Relaxed structures: TaB2

A uniaxial stress strained TaB2 along [11-20]. Positive strain is tensile. The atoms and the rest of the lattice relaxed, so that the only stress is the imposed one.

TaB2 (P6/mmm), -1% uniaxial strain along [11-20], relaxed in r2SCAN (our DFT code):
{"group": "Cmmm", "cell": {"a": 3.057, "b": 5.353, "c": 3.324}, "sites": [["B", "4j", 0, 0.3333, 0.5], ["Ta", "2a", 0, 0, 0]]}

TaB2 (P6/mmm), -1% uniaxial strain along [11-20], relaxed in PBEsol (VASP):
{"group": "Cmmm", "cell": {"a": 3.056, "b": 5.352, "c": 3.303}, "sites": [["B", "4j", 0, 0.3333, 0.5], ["Ta", "2a", 0, 0, 0]]}

TaB2 (P6/mmm), -1% uniaxial strain along [11-20], relaxed in rMS-RPBEl (VASP):
{"group": "Cmmm", "cell": {"a": 3.062, "b": 5.361, "c": 3.334}, "sites": [["B", "4j", 0, 0.3333, 0.5], ["Ta", "2a", 0, 0, 0]]}

TaB2 (P6/mmm), -1% uniaxial strain along [11-20], relaxed in HSE06 (our DFT code):
{"group": "Cmmm", "cell": {"a": 3.056, "b": 5.356, "c": 3.305}, "sites": [["B", "4j", 0, 0.3333, 0.5], ["Ta", "2a", 0, 0, 0]]}

TaB2 (P6/mmm), -2% uniaxial strain along [11-20], relaxed in r2SCAN (our DFT code):
{"group": "Cmmm", "cell": {"a": 3.026, "b": 5.356, "c": 3.338}, "sites": [["B", "4j", 0, 0.3333, 0.5], ["Ta", "2a", 0, 0, 0]]}

TaB2 (P6/mmm), -2% uniaxial strain along [11-20], relaxed in PBEsol (VASP):
{"group": "Cmmm", "cell": {"a": 3.025, "b": 5.356, "c": 3.317}, "sites": [["B", "4j", 0, 0.3334, 0.5], ["Ta", "2a", 0, 0, 0]]}

TaB2 (P6/mmm), -2% uniaxial strain along [11-20], relaxed in rMS-RPBEl (VASP):
{"group": "Cmmm", "cell": {"a": 3.031, "b": 5.362, "c": 3.35}, "sites": [["B", "4j", 0, 0.3334, 0.5], ["Ta", "2a", 0, 0, 0]]}

TaB2 (P6/mmm), -2% uniaxial strain along [11-20], relaxed in HSE06 (our DFT code):
{"group": "Cmmm", "cell": {"a": 3.026, "b": 5.363, "c": 3.316}, "sites": [["B", "4j", 0, 0.3334, 0.5], ["Ta", "2a", 0, 0, 0]]}

TaB2 (P6/mmm), -3% uniaxial strain along [11-20], relaxed in r2SCAN (our DFT code):
{"group": "Cmmm", "cell": {"a": 2.995, "b": 5.356, "c": 3.357}, "sites": [["B", "4j", 0, 0.3333, 0.5], ["Ta", "2a", 0, 0, 0]]}

TaB2 (P6/mmm), -3% uniaxial strain along [11-20], relaxed in PBEsol (VASP):
{"group": "Cmmm", "cell": {"a": 2.994, "b": 5.357, "c": 3.333}, "sites": [["B", "4j", 0, 0.3335, 0.5], ["Ta", "2a", 0, 0, 0]]}

TaB2 (P6/mmm), -3% uniaxial strain along [11-20], relaxed in WC (Quantum ESPRESSO):
{"group": "Cmmm", "cell": {"a": 2.995, "b": 5.358, "c": 3.345}, "sites": [["B", "4j", 0, 0.3335, 0.5], ["Ta", "2a", 0, 0, 0]]}

TaB2 (P6/mmm), -3% uniaxial strain along [11-20], relaxed in rMS-RPBEl (VASP):
{"group": "Cmmm", "cell": {"a": 3.0, "b": 5.362, "c": 3.37}, "sites": [["B", "4j", 0, 0.3335, 0.5], ["Ta", "2a", 0, 0, 0]]}

TaB2 (P6/mmm), -3% uniaxial strain along [11-20], relaxed in HSE06 (our DFT code):
{"group": "Cmmm", "cell": {"a": 2.995, "b": 5.366, "c": 3.331}, "sites": [["B", "4j", 0, 0.3336, 0.5], ["Ta", "2a", 0, 0, 0]]}

TaB2 (P6/mmm), -3% uniaxial strain along [11-20], other dimensions held, relaxed in r2SCAN (our DFT code):
{"group": "Cmmm", "cell": {"a": 2.995, "b": 5.348, "c": 3.311}, "sites": [["B", "4j", 0, 0.3333, 0.5], ["Ta", "2a", 0, 0, 0]]}

TaB2 (P6/mmm), -3% uniaxial strain along [11-20], other dimensions held, relaxed in PBEsol (VASP):
{"group": "Cmmm", "cell": {"a": 2.994, "b": 5.346, "c": 3.291}, "sites": [["B", "4j", 0, 0.3334, 0.5], ["Ta", "2a", 0, 0, 0]]}

TaB2 (P6/mmm), -3% uniaxial strain along [11-20], other dimensions held, relaxed in rMS-RPBEl (VASP):
{"group": "Cmmm", "cell": {"a": 3.0, "b": 5.357, "c": 3.32}, "sites": [["B", "4j", 0, 0.3334, 0.5], ["Ta", "2a", 0, 0, 0]]}

TaB2 (P6/mmm), -3% uniaxial strain along [11-20], other dimensions held, relaxed in HSE06 (our DFT code):
{"group": "Cmmm", "cell": {"a": 2.995, "b": 5.347, "c": 3.295}, "sites": [["B", "4j", 0, 0.3335, 0.5], ["Ta", "2a", 0, 0, 0]]}
